Relaxed structures: CdHgSSe

In CdHgSSe, every Hg atom was replaced by Be, Mg or Pb. Each began in the structure of CdHgSSe, and the atoms and the lattice relaxed within its symmetry.

CdHgSSe (P3m1), relaxed in PBEsol+D3(BJ) (GPAW):
{"group": "P3m1", "cell": {"a": 4.186, "c": 20.554}, "sites": [["Cd", "1a", 0, 0, 0.5032], ["Cd", "1a", 0, 0, 0.8326], ["Cd", "1c", "2/3", "1/3", 0.6608], ["Hg", "1a", 0, 0, 0.1687], ["Hg", "1c", "2/3", "1/3", 0.3448], ["Hg", "1c", "2/3", "1/3", 0.992], ["S", "1a", 0, 0, 0.6252], ["S", "1a", 0, 0, 0.9544], ["S", "1c", "2/3", "1/3", 0.4676], ["Se", "1a", 0, 0, 0.2962], ["Se", "1c", "2/3", "1/3", 0.1207], ["Se", "1c", "2/3", "1/3", 0.7878]]}

CdHgSSe (P3m1), relaxed in HISS (our DFT code):
{"group": "P3m1", "cell": {"a": 4.24, "c": 20.748}, "sites": [["Cd", "1a", 0, 0, 0.5017], ["Cd", "1a", 0, 0, 0.8338], ["Cd", "1c", "2/3", "1/3", 0.661], ["Hg", "1a", 0, 0, 0.1683], ["Hg", "1c", "2/3", "1/3", 0.3424], ["Hg", "1c", "2/3", "1/3", 0.994], ["S", "1a", 0, 0, 0.6243], ["S", "1a", 0, 0, 0.9563], ["S", "1c", "2/3", "1/3", 0.4651], ["Se", "1a", 0, 0, 0.296], ["Se", "1c", "2/3", "1/3", 0.1223], ["Se", "1c", "2/3", "1/3", 0.7888]]}

CdHgSSe (P3m1), relaxed in HSE06 (our DFT code):
{"group": "P3m1", "cell": {"a": 4.269, "c": 20.875}, "sites": [["Cd", "1a", 0, 0, 0.5019], ["Cd", "1a", 0, 0, 0.8335], ["Cd", "1c", "2/3", "1/3", 0.6609], ["Hg", "1a", 0, 0, 0.1683], ["Hg", "1c", "2/3", "1/3", 0.3425], ["Hg", "1c", "2/3", "1/3", 0.9939], ["S", "1a", 0, 0, 0.6244], ["S", "1a", 0, 0, 0.956], ["S", "1c", "2/3", "1/3", 0.4655], ["Se", "1a", 0, 0, 0.2962], ["Se", "1c", "2/3", "1/3", 0.1222], ["Se", "1c", "2/3", "1/3", 0.7887]]}

CdHgSSe (P3m1), relaxed in LDA (CP2K):
{"group": "P3m1", "cell": {"a": 4.198, "c": 20.618}, "sites": [["Cd", "1a", 0, 0, 0.5024], ["Cd", "1a", 0, 0, 0.8337], ["Cd", "1c", "2/3", "1/3", 0.6617], ["Hg", "1a", 0, 0, 0.1683], ["Hg", "1c", "2/3", "1/3", 0.343], ["Hg", "1c", "2/3", "1/3", 0.9932], ["S", "1a", 0, 0, 0.6247], ["S", "1a", 0, 0, 0.9561], ["S", "1c", "2/3", "1/3", 0.4654], ["Se", "1a", 0, 0, 0.2955], ["Se", "1c", "2/3", "1/3", 0.1213], ["Se", "1c", "2/3", "1/3", 0.7887]]}

CdBeSSe (P3m1), relaxed in r2SCAN (our DFT code):
{"group": "P3m1", "cell": {"a": 3.855, "c": 19.714}, "sites": [["Be", "1a", 0, 0, 0.1702], ["Be", "1c", "2/3", "1/3", 0.0208], ["Be", "1c", "2/3", "1/3", 0.3197], ["Cd", "1a", 0, 0, 0.4813], ["Cd", "1a", 0, 0, 0.8624], ["Cd", "1c", "2/3", "1/3", 0.6647], ["S", "1a", 0, 0, 0.6077], ["S", "1a", 0, 0, 0.9895], ["S", "1c", "2/3", "1/3", 0.4249], ["Se", "1a", 0, 0, 0.283], ["Se", "1c", "2/3", "1/3", 0.1336], ["Se", "1c", "2/3", "1/3", 0.7963]]}

CdBeSSe (P3m1), relaxed in PBEsol (our DFT code):
{"group": "P3m1", "cell": {"a": 3.823, "c": 19.551}, "sites": [["Be", "1a", 0, 0, 0.1697], ["Be", "1c", "2/3", "1/3", 0.0202], ["Be", "1c", "2/3", "1/3", 0.3193], ["Cd", "1a", 0, 0, 0.4815], ["Cd", "1a", 0, 0, 0.8628], ["Cd", "1c", "2/3", "1/3", 0.6647], ["S", "1a", 0, 0, 0.6078], ["S", "1a", 0, 0, 0.9899], ["S", "1c", "2/3", "1/3", 0.425], ["Se", "1a", 0, 0, 0.2831], ["Se", "1c", "2/3", "1/3", 0.1336], ["Se", "1c", "2/3", "1/3", 0.7964]]}

CdBeSSe (P3m1), relaxed in PBEsol+D3(BJ) (GPAW):
{"group": "P3m1", "cell": {"a": 3.776, "c": 19.434}, "sites": [["Be", "1a", 0, 0, 0.1695], ["Be", "1c", "2/3", "1/3", 0.0198], ["Be", "1c", "2/3", "1/3", 0.3189], ["Cd", "1a", 0, 0, 0.482], ["Cd", "1a", 0, 0, 0.8636], ["Cd", "1c", "2/3", "1/3", 0.6653], ["S", "1a", 0, 0, 0.6076], ["S", "1a", 0, 0, 0.99], ["S", "1c", "2/3", "1/3", 0.4247], ["Se", "1a", 0, 0, 0.2829], ["Se", "1c", "2/3", "1/3", 0.1334], ["Se", "1c", "2/3", "1/3", 0.7962]]}

CdBeSSe (P3m1), relaxed in r2SCAN+rVV10 (our DFT code):
{"group": "P3m1", "cell": {"a": 3.834, "c": 19.68}, "sites": [["Be", "1a", 0, 0, 0.1701], ["Be", "1c", "2/3", "1/3", 0.0207], ["Be", "1c", "2/3", "1/3", 0.3196], ["Cd", "1a", 0, 0, 0.4816], ["Cd", "1a", 0, 0, 0.8628], ["Cd", "1c", "2/3", "1/3", 0.665], ["S", "1a", 0, 0, 0.6076], ["S", "1a", 0, 0, 0.9895], ["S", "1c", "2/3", "1/3", 0.4247], ["Se", "1a", 0, 0, 0.2829], ["Se", "1c", "2/3", "1/3", 0.1335], ["Se", "1c", "2/3", "1/3", 0.7962]]}

CdBeSSe (P3m1), relaxed in HISS (our DFT code):
{"group": "P3m1", "cell": {"a": 3.846, "c": 19.58}, "sites": [["Be", "1a", 0, 0, 0.1701], ["Be", "1c", "2/3", "1/3", 0.0207], ["Be", "1c", "2/3", "1/3", 0.3199], ["Cd", "1a", 0, 0, 0.4811], ["Cd", "1a", 0, 0, 0.8619], ["Cd", "1c", "2/3", "1/3", 0.6643], ["S", "1a", 0, 0, 0.608], ["S", "1a", 0, 0, 0.9892], ["S", "1c", "2/3", "1/3", 0.4255], ["Se", "1a", 0, 0, 0.2832], ["Se", "1c", "2/3", "1/3", 0.1337], ["Se", "1c", "2/3", "1/3", 0.7965]]}

CdBeSSe (P3m1), relaxed in HSE06 (our DFT code):
{"group": "P3m1", "cell": {"a": 3.857, "c": 19.667}, "sites": [["Be", "1a", 0, 0, 0.17], ["Be", "1c", "2/3", "1/3", 0.0211], ["Be", "1c", "2/3", "1/3", 0.3193], ["Cd", "1a", 0, 0, 0.4807], ["Cd", "1a", 0, 0, 0.8625], ["Cd", "1c", "2/3", "1/3", 0.6644], ["S", "1a", 0, 0, 0.6077], ["S", "1a", 0, 0, 0.9901], ["S", "1c", "2/3", "1/3", 0.4246], ["Se", "1a", 0, 0, 0.2829], ["Se", "1c", "2/3", "1/3", 0.1339], ["Se", "1c", "2/3", "1/3", 0.7967]]}

CdMgSSe (P3m1), relaxed in r2SCAN (our DFT code):
{"group": "P3m1", "cell": {"a": 4.187, "c": 20.379}, "sites": [["Cd", "1a", 0, 0, 0.4961], ["Cd", "1a", 0, 0, 0.841], ["Cd", "1c", "2/3", "1/3", 0.6611], ["Mg", "1a", 0, 0, 0.1672], ["Mg", "1c", "2/3", "1/3", 0.3355], ["Mg", "1c", "2/3", "1/3", 0.9989], ["S", "1a", 0, 0, 0.6213], ["S", "1a", 0, 0, 0.966], ["S", "1c", "2/3", "1/3", 0.4559], ["Se", "1a", 0, 0, 0.2938], ["Se", "1c", "2/3", "1/3", 0.1255], ["Se", "1c", "2/3", "1/3", 0.7917]]}

CdMgSSe (P3m1), relaxed in PBEsol (our DFT code):
{"group": "P3m1", "cell": {"a": 4.166, "c": 20.246}, "sites": [["Cd", "1a", 0, 0, 0.497], ["Cd", "1a", 0, 0, 0.8402], ["Cd", "1c", "2/3", "1/3", 0.661], ["Mg", "1a", 0, 0, 0.167], ["Mg", "1c", "2/3", "1/3", 0.3367], ["Mg", "1c", "2/3", "1/3", 0.9974], ["S", "1a", 0, 0, 0.622], ["S", "1a", 0, 0, 0.9647], ["S", "1c", "2/3", "1/3", 0.4577], ["Se", "1a", 0, 0, 0.2942], ["Se", "1c", "2/3", "1/3", 0.1246], ["Se", "1c", "2/3", "1/3", 0.7914]]}

CdMgSSe (P3m1), relaxed in PBEsol+D3(BJ) (GPAW):
{"group": "P3m1", "cell": {"a": 4.121, "c": 20.026}, "sites": [["Cd", "1a", 0, 0, 0.4969], ["Cd", "1a", 0, 0, 0.8405], ["Cd", "1c", "2/3", "1/3", 0.6609], ["Mg", "1a", 0, 0, 0.167], ["Mg", "1c", "2/3", "1/3", 0.3366], ["Mg", "1c", "2/3", "1/3", 0.9972], ["S", "1a", 0, 0, 0.622], ["S", "1a", 0, 0, 0.9651], ["S", "1c", "2/3", "1/3", 0.4577], ["Se", "1a", 0, 0, 0.2941], ["Se", "1c", "2/3", "1/3", 0.1245], ["Se", "1c", "2/3", "1/3", 0.7912]]}

CdMgSSe (P3m1), relaxed in r2SCAN+rVV10 (our DFT code):
{"group": "P3m1", "cell": {"a": 4.17, "c": 20.304}, "sites": [["Cd", "1a", 0, 0, 0.4963], ["Cd", "1a", 0, 0, 0.8409], ["Cd", "1c", "2/3", "1/3", 0.6611], ["Mg", "1a", 0, 0, 0.1673], ["Mg", "1c", "2/3", "1/3", 0.3357], ["Mg", "1c", "2/3", "1/3", 0.9987], ["S", "1a", 0, 0, 0.6214], ["S", "1a", 0, 0, 0.9658], ["S", "1c", "2/3", "1/3", 0.4561], ["Se", "1a", 0, 0, 0.2939], ["Se", "1c", "2/3", "1/3", 0.1253], ["Se", "1c", "2/3", "1/3", 0.7914]]}

CdMgSSe (P3m1), relaxed in HISS (our DFT code):
{"group": "P3m1", "cell": {"a": 4.176, "c": 20.302}, "sites": [["Cd", "1a", 0, 0, 0.4964], ["Cd", "1a", 0, 0, 0.8404], ["Cd", "1c", "2/3", "1/3", 0.6611], ["Mg", "1a", 0, 0, 0.1672], ["Mg", "1c", "2/3", "1/3", 0.336], ["Mg", "1c", "2/3", "1/3", 0.9984], ["S", "1a", 0, 0, 0.6216], ["S", "1a", 0, 0, 0.9652], ["S", "1c", "2/3", "1/3", 0.4566], ["Se", "1a", 0, 0, 0.294], ["Se", "1c", "2/3", "1/3", 0.1253], ["Se", "1c", "2/3", "1/3", 0.7917]]}

CdMgSSe (P3m1), relaxed in HSE06 (our DFT code):
{"group": "P3m1", "cell": {"a": 4.193, "c": 20.385}, "sites": [["Cd", "1a", 0, 0, 0.4959], ["Cd", "1a", 0, 0, 0.841], ["Cd", "1c", "2/3", "1/3", 0.6611], ["Mg", "1a", 0, 0, 0.1671], ["Mg", "1c", "2/3", "1/3", 0.3355], ["Mg", "1c", "2/3", "1/3", 0.9989], ["S", "1a", 0, 0, 0.6213], ["S", "1a", 0, 0, 0.966], ["S", "1c", "2/3", "1/3", 0.4559], ["Se", "1a", 0, 0, 0.2938], ["Se", "1c", "2/3", "1/3", 0.1255], ["Se", "1c", "2/3", "1/3", 0.7919]]}

CdPbSSe (P3m1), unstable to distortion according to a learned potential, relaxed in r2SCAN (our DFT code):
{"group": "P3m1", "cell": {"a": 4.283, "c": 23.765}, "sites": [["Cd", "1a", 0, 0, 0.5257], ["Cd", "1a", 0, 0, 0.8125], ["Cd", "1c", "2/3", "1/3", 0.6617], ["Pb", "1a", 0, 0, 0.1704], ["Pb", "1c", "2/3", "1/3", 0.3658], ["Pb", "1c", "2/3", "1/3", 0.9754], ["S", "1a", 0, 0, 0.6353], ["S", "1a", 0, 0, 0.9224], ["S", "1c", "2/3", "1/3", 0.4963], ["Se", "1a", 0, 0, 0.3032], ["Se", "1c", "2/3", "1/3", 0.1085], ["Se", "1c", "2/3", "1/3", 0.7769]]}

CdPbSSe (P3m1), unstable to distortion according to a learned potential, relaxed in PBEsol (our DFT code):
{"group": "P3m1", "cell": {"a": 4.248, "c": 23.438}, "sites": [["Cd", "1a", 0, 0, 0.5249], ["Cd", "1a", 0, 0, 0.8136], ["Cd", "1c", "2/3", "1/3", 0.6619], ["Pb", "1a", 0, 0, 0.171], ["Pb", "1c", "2/3", "1/3", 0.3657], ["Pb", "1c", "2/3", "1/3", 0.9767], ["S", "1a", 0, 0, 0.6346], ["S", "1a", 0, 0, 0.9233], ["S", "1c", "2/3", "1/3", 0.4949], ["Se", "1a", 0, 0, 0.3021], ["Se", "1c", "2/3", "1/3", 0.1084], ["Se", "1c", "2/3", "1/3", 0.7769]]}

CdPbSSe (P3m1), unstable to distortion according to a learned potential, relaxed in PBEsol+D3(BJ) (GPAW):
{"group": "P3m1", "cell": {"a": 4.181, "c": 23.293}, "sites": [["Cd", "1a", 0, 0, 0.5251], ["Cd", "1a", 0, 0, 0.814], ["Cd", "1c", "2/3", "1/3", 0.6621], ["Pb", "1a", 0, 0, 0.1718], ["Pb", "1c", "2/3", "1/3", 0.3665], ["Pb", "1c", "2/3", "1/3", 0.9774], ["S", "1a", 0, 0, 0.6342], ["S", "1a", 0, 0, 0.9228], ["S", "1c", "2/3", "1/3", 0.4945], ["Se", "1a", 0, 0, 0.3015], ["Se", "1c", "2/3", "1/3", 0.1078], ["Se", "1c", "2/3", "1/3", 0.7762]]}

CdPbSSe (P3m1), unstable to distortion according to a learned potential, relaxed in r2SCAN+rVV10 (our DFT code):
{"group": "P3m1", "cell": {"a": 4.251, "c": 23.674}, "sites": [["Cd", "1a", 0, 0, 0.5256], ["Cd", "1a", 0, 0, 0.8129], ["Cd", "1c", "2/3", "1/3", 0.6619], ["Pb", "1a", 0, 0, 0.171], ["Pb", "1c", "2/3", "1/3", 0.3662], ["Pb", "1c", "2/3", "1/3", 0.9761], ["S", "1a", 0, 0, 0.6349], ["S", "1a", 0, 0, 0.9223], ["S", "1c", "2/3", "1/3", 0.4956], ["Se", "1a", 0, 0, 0.3027], ["Se", "1c", "2/3", "1/3", 0.1083], ["Se", "1c", "2/3", "1/3", 0.7765]]}

CdPbSSe (P3m1), unstable to distortion according to a learned potential, relaxed in HISS (our DFT code):
{"group": "P3m1", "cell": {"a": 4.266, "c": 23.736}, "sites": [["Cd", "1a", 0, 0, 0.5262], ["Cd", "1a", 0, 0, 0.8118], ["Cd", "1c", "2/3", "1/3", 0.6617], ["Pb", "1a", 0, 0, 0.1697], ["Pb", "1c", "2/3", "1/3", 0.3656], ["Pb", "1c", "2/3", "1/3", 0.9743], ["S", "1a", 0, 0, 0.6358], ["S", "1a", 0, 0, 0.9222], ["S", "1c", "2/3", "1/3", 0.4972], ["Se", "1a", 0, 0, 0.3037], ["Se", "1c", "2/3", "1/3", 0.1086], ["Se", "1c", "2/3", "1/3", 0.7771]]}

CdPbSSe (P3m1), unstable to distortion according to a learned potential, relaxed in HSE06 (our DFT code):
{"group": "P3m1", "cell": {"a": 4.299, "c": 23.742}, "sites": [["Cd", "1a", 0, 0, 0.5255], ["Cd", "1a", 0, 0, 0.8125], ["Cd", "1c", "2/3", "1/3", 0.6618], ["Pb", "1a", 0, 0, 0.1699], ["Pb", "1c", "2/3", "1/3", 0.3651], ["Pb", "1c", "2/3", "1/3", 0.9751], ["S", "1a", 0, 0, 0.6355], ["S", "1a", 0, 0, 0.9232], ["S", "1c", "2/3", "1/3", 0.4961], ["Se", "1a", 0, 0, 0.3032], ["Se", "1c", "2/3", "1/3", 0.1087], ["Se", "1c", "2/3", "1/3", 0.7775]]}

CdPbSSe (P3m1), unstable to distortion according to a learned potential, relaxed in LDA (CP2K):
{"group": "P3m1", "cell": {"a": 4.193, "c": 23.289}, "sites": [["Cd", "1a", 0, 0, 0.5234], ["Cd", "1a", 0, 0, 0.8156], ["Cd", "1c", "2/3", "1/3", 0.6629], ["Pb", "1a", 0, 0, 0.1711], ["Pb", "1c", "2/3", "1/3", 0.3642], ["Pb", "1c", "2/3", "1/3", 0.9782], ["S", "1a", 0, 0, 0.6335], ["S", "1a", 0, 0, 0.9253], ["S", "1c", "2/3", "1/3", 0.492], ["Se", "1a", 0, 0, 0.3011], ["Se", "1c", "2/3", "1/3", 0.1091], ["Se", "1c", "2/3", "1/3", 0.7775]]}

CdPbSSe (P3m1), held on the lattice of CdHgSSe, relaxed in r2SCAN (our DFT code):
{"group": "P3m1", "cell": {"a": 4.266, "c": 20.887}, "sites": [["Cd", "1a", 0, 0, 0.521], ["Cd", "1a", 0, 0, 0.806], ["Cd", "1c", "2/3", "1/3", 0.6543], ["Pb", "1a", 0, 0, 0.1702], ["Pb", "1c", "2/3", "1/3", 0.3693], ["Pb", "1c", "2/3", "1/3", 0.9723], ["S", "1a", 0, 0, 0.6398], ["S", "1a", 0, 0, 0.9244], ["S", "1c", "2/3", "1/3", 0.5041], ["Se", "1a", 0, 0, 0.3059], ["Se", "1c", "2/3", "1/3", 0.1079], ["Se", "1c", "2/3", "1/3", 0.7789]]}

CdPbSSe (P3m1), held on the lattice of CdHgSSe, relaxed in PBEsol (our DFT code):
{"group": "P3m1", "cell": {"a": 4.228, "c": 20.721}, "sites": [["Cd", "1a", 0, 0, 0.5201], ["Cd", "1a", 0, 0, 0.8064], ["Cd", "1c", "2/3", "1/3", 0.6533], ["Pb", "1a", 0, 0, 0.1709], ["Pb", "1c", "2/3", "1/3", 0.3702], ["Pb", "1c", "2/3", "1/3", 0.9728], ["S", "1a", 0, 0, 0.6392], ["S", "1a", 0, 0, 0.9246], ["S", "1c", "2/3", "1/3", 0.5046], ["Se", "1a", 0, 0, 0.3059], ["Se", "1c", "2/3", "1/3", 0.1079], ["Se", "1c", "2/3", "1/3", 0.778]]}

CdPbSSe (P3m1), held on the lattice of CdHgSSe, relaxed in PBEsol+D3(BJ) (GPAW):
{"group": "P3m1", "cell": {"a": 4.185, "c": 20.554}, "sites": [["Cd", "1a", 0, 0, 0.5194], ["Cd", "1a", 0, 0, 0.8057], ["Cd", "1c", "2/3", "1/3", 0.6524], ["Pb", "1a", 0, 0, 0.1716], ["Pb", "1c", "2/3", "1/3", 0.3716], ["Pb", "1c", "2/3", "1/3", 0.9727], ["S", "1a", 0, 0, 0.6392], ["S", "1a", 0, 0, 0.924], ["S", "1c", "2/3", "1/3", 0.506], ["Se", "1a", 0, 0, 0.3063], ["Se", "1c", "2/3", "1/3", 0.1077], ["Se", "1c", "2/3", "1/3", 0.7773]]}

CdPbSSe (P3m1), held on the lattice of CdHgSSe, relaxed in r2SCAN+rVV10 (our DFT code):
{"group": "P3m1", "cell": {"a": 4.241, "c": 20.785}, "sites": [["Cd", "1a", 0, 0, 0.5207], ["Cd", "1a", 0, 0, 0.8054], ["Cd", "1c", "2/3", "1/3", 0.6538], ["Pb", "1a", 0, 0, 0.1706], ["Pb", "1c", "2/3", "1/3", 0.3702], ["Pb", "1c", "2/3", "1/3", 0.9722], ["S", "1a", 0, 0, 0.6399], ["S", "1a", 0, 0, 0.9239], ["S", "1c", "2/3", "1/3", 0.505], ["Se", "1a", 0, 0, 0.3061], ["Se", "1c", "2/3", "1/3", 0.1077], ["Se", "1c", "2/3", "1/3", 0.7786]]}

CdPbSSe (P3m1), held on the lattice of CdHgSSe, relaxed in HISS (our DFT code):
{"group": "P3m1", "cell": {"a": 4.24, "c": 20.749}, "sites": [["Cd", "1a", 0, 0, 0.5211], ["Cd", "1a", 0, 0, 0.8066], ["Cd", "1c", "2/3", "1/3", 0.6553], ["Pb", "1a", 0, 0, 0.1694], ["Pb", "1c", "2/3", "1/3", 0.3684], ["Pb", "1c", "2/3", "1/3", 0.972], ["S", "1a", 0, 0, 0.6398], ["S", "1a", 0, 0, 0.9251], ["S", "1c", "2/3", "1/3", 0.5032], ["Se", "1a", 0, 0, 0.3055], ["Se", "1c", "2/3", "1/3", 0.1079], ["Se", "1c", "2/3", "1/3", 0.7797]]}

CdPbSSe (P3m1), held on the lattice of CdHgSSe, relaxed in HSE06 (our DFT code):
{"group": "P3m1", "cell": {"a": 4.269, "c": 20.874}, "sites": [["Cd", "1a", 0, 0, 0.5212], ["Cd", "1a", 0, 0, 0.8068], ["Cd", "1c", "2/3", "1/3", 0.655], ["Pb", "1a", 0, 0, 0.1696], ["Pb", "1c", "2/3", "1/3", 0.3683], ["Pb", "1c", "2/3", "1/3", 0.9722], ["S", "1a", 0, 0, 0.6397], ["S", "1a", 0, 0, 0.9253], ["S", "1c", "2/3", "1/3", 0.5029], ["Se", "1a", 0, 0, 0.3055], ["Se", "1c", "2/3", "1/3", 0.108], ["Se", "1c", "2/3", "1/3", 0.7794]]}
